Relaxed structures: YSc2InN4

Shear strain was applied to YSc2InN4 between [100] and [010]. The strain is the decrease of the right angle between them, in hundredths of a radian. Indices refer to the conventional cell of the ordered crystal (P2/m). On the hexagonal axes of the simpler crystal in which Y and In aren't told apart, [010] is of the type <11-20> and [100] is of the type <10-10>. Only the atoms relaxed in the strained cells.

YSc2InN4 (P2/m), +1.5% shear strain between [100] and [010], relaxed in PBEsol:
{"group": "P-1", "cell": {"a": 3.273, "b": 5.619, "c": 5.687, "alpha": 70.13, "beta": 89.71, "gamma": 89.14}, "sites": [["In", "1f", 0.5, 0, 0.5], ["N", "2i", 0.0002, 0.2528, 0.2354], ["N", "2i", 0.4989, 0.7518, 0.2305], ["Sc", "1a", 0, 0, 0], ["Sc", "1e", 0.5, 0.5, 0], ["Y", "1g", 0, 0.5, 0.5]]}

YSc2InN4 (P2/m), +3% shear strain between [100] and [010], relaxed in PBEsol:
{"group": "P-1", "cell": {"a": 3.273, "b": 5.619, "c": 5.687, "alpha": 70.13, "beta": 89.42, "gamma": 88.28}, "sites": [["In", "1f", 0.5, 0, 0.5], ["N", "2i", 0.0004, 0.2528, 0.2355], ["N", "2i", 0.4979, 0.7517, 0.2306], ["Sc", "1a", 0, 0, 0], ["Sc", "1e", 0.5, 0.5, 0], ["Y", "1g", 0, 0.5, 0.5]]}

YSc2InN4 (P2/m), +4.5% shear strain between [100] and [010], relaxed in PBEsol:
{"group": "P-1", "cell": {"a": 3.274, "b": 5.62, "c": 5.687, "alpha": 70.13, "beta": 89.12, "gamma": 87.42}, "sites": [["In", "1f", 0.5, 0, 0.5], ["N", "2i", 0.0006, 0.2527, 0.2356], ["N", "2i", 0.4968, 0.7515, 0.2306], ["Sc", "1a", 0, 0, 0], ["Sc", "1e", 0.5, 0.5, 0], ["Y", "1g", 0, 0.5, 0.5]]}
